Relaxed structures: Si2CN4

In Si2CN4, every N atom was replaced by P or As. Each began in the structure of Si2CN4, and the atoms and the lattice relaxed within its symmetry.

Si2CN4 (Aea2), relaxed in HSE06 (VASP):
{"group": "Aea2", "cell": {"a": 5.481, "b": 13.901, "c": 4.854}, "sites": [["C", "4a", 0, 0, 0.047], ["N", "8b", 0.0338, 0.0853, 0.0518], ["N", "8b", 0.1267, 0.2293, 0.6565], ["Si", "8b", 0.0978, 0.2027, 0.0012]]}

Si2CP4 (Aea2), relaxed in PBEsol (Quantum ESPRESSO):
{"group": "Aea2", "cell": {"a": 6.152, "b": 15.427, "c": 5.801}, "sites": [["C", "4a", 0, 0, 0.1053], ["P", "8b", 0.0671, 0.1762, 0.5683], ["P", "8b", 0.1182, 0.4063, 0.654], ["Si", "8b", 0.0819, 0.1956, 0.9581]]}

Si2CP4 (Aea2), relaxed in r2SCAN (VASP):
{"group": "Aea2", "cell": {"a": 6.308, "b": 15.808, "c": 5.906}, "sites": [["C", "4a", 0, 0, 0.0958], ["P", "8b", 0.0801, 0.1836, 0.5794], ["P", "8b", 0.1104, 0.4085, 0.6426], ["Si", "8b", 0.08, 0.1955, 0.963]]}

Si2CAs4 (Aea2), relaxed in PBEsol (Quantum ESPRESSO):
{"group": "Aea2", "cell": {"a": 6.495, "b": 16.203, "c": 6.116}, "sites": [["As", "8b", 0.0679, 0.1731, 0.5707], ["As", "8b", 0.1176, 0.4042, 0.6568], ["C", "4a", 0, 0, 0.0906], ["Si", "8b", 0.0824, 0.1983, 0.9601]]}

Si2CAs4 (Aea2), relaxed in r2SCAN (VASP):
{"group": "Aea2", "cell": {"a": 6.622, "b": 16.527, "c": 6.197}, "sites": [["As", "8b", 0.076, 0.179, 0.5786], ["As", "8b", 0.1097, 0.4061, 0.6482], ["C", "4a", 0, 0, 0.0849], ["Si", "8b", 0.0822, 0.1978, 0.9637]]}
